Crystal record: La3Ni5Ge (Imma)

The starting structure is that of La3Pd5Si (Imma), with Pd replaced by Ni, and Si replaced by Ge.

Method
VASP relaxed the atoms and the lattice in PBE, with PBE PAW potentials (Ni_pv, Ge_d, La), a 520 eV cutoff, Gaussian smearing of 0.1 eV and 5×5×5 k-points along the computed cell's own vectors. The spins are collinear and spin–orbit coupling is left out, so no moment has an orbital part. An atom's moment is the part within a sphere round it, so the atoms' moments needn't add up to the cell's.

Computing times, on virtual CPUs of a shared Intel Xeon server
Method | k-points | Work | Runs | Total CPU time
PBE (VASP) | 5×5×5 | 1 cell of 18 atoms, relaxed | 6 | 29 h
A total includes any relaxation, mostly from another method's geometry, and further runs for band edges, spin states, other properties or references, whose cells and meshes can differ.

The PBE formation energy is against the pure elements, each relaxed by the same method, and has no fitted corrections. In a test on known compounds, such values lay typically 0.05 eV per atom from measured enthalpies, and over 0.18 in one case of ten. It doesn't show whether the crystal is stable against other compounds.

Structure
The crystal is orthorhombic (Imma). Its 18-atom cell in extended XYZ format, in Å:
18
Lattice="-3.564 6.3983 3.6577 3.564 -6.3983 3.6577 3.564 6.3983 -3.6577" pbc="T T T"
Ni 1.387 5.072 3.13
Ni 1.387 1.326 3.13
Ni 1.387 -1.326 4.185
Ni -1.387 5.072 3.13
Ni 2.177 1.326 0.527
Ni 2.177 5.072 0.527
Ni 2.177 7.724 -0.527
Ni 4.951 1.326 0.527
Ni 1.782 -3.199 1.829
Ni 1.782 3.199 -1.829
Ge 3.564 3.199 -0.231
Ge 0 3.199 3.889
La 0 0.613 5.633
La 3.564 -0.613 1.976
La 3.564 5.785 -1.976
La 0 3.199 0.842
La 0 7.011 1.682
La 3.564 3.199 2.816

Spin moments in μB, in the same order of atoms:
PBE: 0.00 0.00 0.00 0.00 0.00 0.00 0.00 0.00 0.00 0.00 0.00 0.00 0.00 0.00 0.00 0.00 0.00 0.00

Results
Net spin moment of the 18-atom cell: PBE gives 0.00 μB
Formation energy: PBE gives −0.390 eV/atom
Volume: PBE gives 18.54 Å³ per atom

In PBE the state given has no atom with a moment of 0.1 μB or more, and no gap or one of under 0.1 eV. Its spins started with sizes of 1.5 μB on Ni. The crystal was first relaxed from a start with parallel spins, and two other patterns of signs were then tried at that geometry. Both ended with much the same moments as the first. An order that wasn't tried may lie lower. The relaxation kept the symmetry of the atoms and their starting spins. Any distortions of under 0.02 Å were then averaged out.